Monoclinic ZrNbC from first principles

ZrNbC was derived from TaNbC (P2/m; itself made from Ta2C by substitution) by replacing Ta by Zr.

VASP relaxed the cell in LDA, with PBE PAW potentials (C, Zr_sv, Nb_sv), a 520 eV cutoff, Gaussian smearing of 0.1 eV. A copy was also relaxed with the machine-learned potential PET-OMat-S.

Computing times, on virtual CPUs of a shared server
Method | k-points | One run
LDA (VASP) | 7×11×7 | not given
SCAN (GPAW) | 7×11×7 | 4.4 min on 8 CPUs
PET-OMat-S | n/a | under 1 s on 1 CPU
One run is the wall time to compute the 6-atom cell from scratch, at fixed geometry with those k-points, plus any analysis of its bands, orbitals and charges, which differs between methods.

The cell's proportions changed by 23% as it relaxed. The density of states is a broadened average over interpolated bands, and can be 20% or more from the value at the Fermi level itself. The formation energy's elemental references include diamond-cubic C.

The crystal is monoclinic (P2/m). Its primitive cell in extended XYZ format, in Å:
6
Lattice="5.1779 0 -0.5227 0 3.2212 0 -0.5627 0 5.4401" pbc="T T T"
C 0 0 0
C -0.281 1.611 2.72
Nb 1.025 1.611 1.055
Nb 3.591 1.611 3.862
Zr 3.657 0 1.174
Zr 0.958 0 3.743

Formation energy (eV/atom): LDA gives −0.574, PET-OMat-S gives −0.555
Volume per atom (Å³): LDA gives 14.96, PET-OMat-S gives 15.74
Bulk modulus (GPa): PET-OMat-S gives 159
Density of states at E_F (states/eV per atom): LDA gives 0.65

It has no band gap in LDA, and the states at the Fermi level are mainly Nb d and Zr d.

At 0 K, PET-OMat-S finds no imaginary vibration in a supercell of 24 atoms.